Magnetic moments of AgCuVO4 (Pnma)

The starting structure is Materials Project mp-510659.

Method
VASP relaxed the atoms and the lattice in PBE+U, with PBE PAW potentials (O, V_pv, Cu, Ag), a 520 eV cutoff, Gaussian smearing of 0.05 eV, U = 3.25 eV on V d and 3×3×4 k-points along the computed cell's own vectors. r2SCAN was run once at that geometry, with no U, from the same starting spins. The spins are collinear and spin–orbit coupling is left out, so no moment has an orbital part. An atom's moment is the part within a sphere round it, so the atoms' moments needn't add up to the cell's. In a test, a search of spin orders like the one below ended with antiparallel spins for three in four known antiferromagnets, and with parallel ones for seven in eight ferromagnets.

Computing times, on virtual CPUs of a shared server
Method | k-points | Work | Runs | Total CPU time
PBE+U (VASP) | 3×3×4 | 1 cell of 28 atoms, relaxed | 6 | 4 h
r2SCAN (VASP) | 3×3×4 | 1 cell of 28 atoms, fixed geometry | 1 | 75 min
A total includes any relaxation, mostly from another method's geometry, and further runs for band edges, spin states, other properties or references, whose cells and meshes can differ.

The PBE+U formation energy is against the pure elements, each relaxed by the same method but with no U on V. It includes the fitted corrections of Wang et al. (2021) that the Materials Project uses: −0.687 eV for each O and −1.700 eV for each V. In a test on known compounds, such values lay typically 0.05 eV per atom from measured enthalpies, and over 0.18 in one case of ten. It doesn't show whether the crystal is stable against other compounds.

Structure
The crystal is orthorhombic (Pnma). Its 28-atom cell in fractional coordinates:
a, b, c = 9.358, 6.887, 5.463 Å; α, β, γ = 90°, 90°, 90°
O 0.8878 0.75 0.9133
O 0.6122 0.25 0.4133
O 0.1122 0.25 0.0867
O 0.3878 0.75 0.5867
O 0.8683 0.25 0.7262
O 0.6317 0.75 0.2262
O 0.1317 0.75 0.2738
O 0.3683 0.25 0.7738
O 0.6246 0.5454 0.7763
O 0.8754 0.4546 0.2763
O 0.3754 0.0454 0.2237
O 0.1246 0.9546 0.7237
O 0.3754 0.4546 0.2237
O 0.1246 0.5454 0.7237
O 0.6246 0.9546 0.7763
O 0.8754 0.0454 0.2763
V 0.6906 0.75 0.9304
V 0.8094 0.25 0.4304
V 0.3094 0.25 0.0696
V 0.1906 0.75 0.5696
Cu 0.5 0 0.5
Cu 0 0 0
Cu 0.5 0.5 0.5
Cu 0 0.5 0
Ag 0.8625 0.75 0.4734
Ag 0.6375 0.25 0.9734
Ag 0.1375 0.25 0.5266
Ag 0.3625 0.75 0.0266

Spin moments in μB, in the same order of atoms:
PBE+U: 0.00 0.00 0.00 0.00 0.00 0.00 0.00 0.00 −0.04 0.04 0.04 −0.04 −0.04 0.04 0.04 −0.04 0.00 0.00 0.00 0.00 0.48 −0.48 −0.48 0.48 0.00 0.00 0.00 0.00
r2SCAN: 0.00 0.00 0.00 0.00 0.00 0.00 0.00 0.00 −0.04 0.04 0.04 −0.04 −0.04 0.04 0.04 −0.04 0.00 0.00 0.00 0.00 0.61 −0.61 −0.61 0.61 0.00 0.00 0.00 0.00

Results
Property | Method and value
Net spin moment of the 28-atom cell | PBE+U gives 0.00 μB, r2SCAN gives 0.00 μB
Formation energy | PBE+U gives −1.477 eV/atom
Volume | PBE+U gives 12.58 Å³ per atom

In PBE+U the state given has antiparallel spins that cancel, and a gap at the computed k-points. Its spins started with sizes of 1 μB on Cu. The crystal was first relaxed from a start with parallel spins, and two other patterns of signs were then tried at that geometry. The lower lay 39 meV per atom of Cu below the first state, so it was relaxed in its turn and is the one given. The first had parallel spins, with a net moment of 4.00 μB for this cell. An order that wasn't tried may lie lower. The relaxation kept the symmetry of the atoms and their starting spins. Any distortions of under 0.02 Å were then averaged out.

Experiment
The measured lattice constant c is 5.401 Å at 300 K (quoted by “AgCuVO4: a quasi one-dimensional S = 1/2 chain compound”, 2009), while PBE+U gives 5.463 Å. The measured lattice constant b is 6.778 Å at 300 K (quoted by “AgCuVO4: a quasi one-dimensional S = 1/2 chain compound”, 2009), while PBE+U gives 6.887 Å. The measured lattice constant a is 9.255 Å at 300 K (quoted by “AgCuVO4: a quasi one-dimensional S = 1/2 chain compound”, 2009), while PBE+U gives 9.358 Å. The measured ordered moment of Cu is 0.13 μB at 0 K (Hromov et al., 2025; it includes the orbital moment).